Crystal record: Sn5C3 (Pmm2)

Sn5C3 was derived from Ge5Si3 (Pmm2; itself made from Ge by substitution) by replacing Si by C, then replacing Ge by Sn.

Method
PBEsol: plane-wave DFT (Quantum ESPRESSO), gave the structure
PET-MAD-S 1.6: machine-learned potential, relaxed for itself

Computing times, on virtual CPUs of a shared server
Method | k-points | One run
PBEsol (Quantum ESPRESSO) | 10×5×7 | 2.7 min on 8 CPUs
LAK (VASP) | 10×5×7 | not given
PET-MAD-S 1.6 | n/a | under 1 s on 1 CPU
One run is the wall time to compute the 8-atom cell from scratch, at fixed geometry with those k-points, plus any analysis of its bands, orbitals and charges, which differs between methods.

The density of states is a broadened average over interpolated bands, and can be 20% or more from the value at the Fermi level itself. The formation energy's elemental references include diamond-cubic C.

Structure
{"space_group": "Pmm2 (No. 25)", "abc_angstrom": [3.566, 8.047, 5.391], "angles": [90, 90, 90], "sites": [["C", "2g", 0, 0.2855, 0.9875], ["C", "1d", 0.5, 0.5, 0.4912], ["Sn", "2h", 0.5, 0.2972, 0.2231], ["Sn", "1c", 0.5, 0, 0.4752], ["Sn", "1a", 0, 0, 0.8854], ["Sn", "1b", 0, 0.5, 0.727]]}

Stability
At 0 K, PET-MAD-S 1.6 finds a vibration that is very soft or unstable. In PBEsol it is unstable against its elements.

Properties
Property | Method and value
Formation energy (eV/atom) | PBEsol gives 0.780, PET-MAD-S 1.6 gives 0.789
Volume per atom (Å³) | PBEsol gives 19.34, PET-MAD-S 1.6 gives 19.55
Bulk modulus (GPa) | PET-MAD-S 1.6 gives 94
Density of states at E_F (states/eV per atom) | PBEsol gives 0.16

It has no band gap in PBEsol, and the states at the Fermi level are mainly Sn p and C p.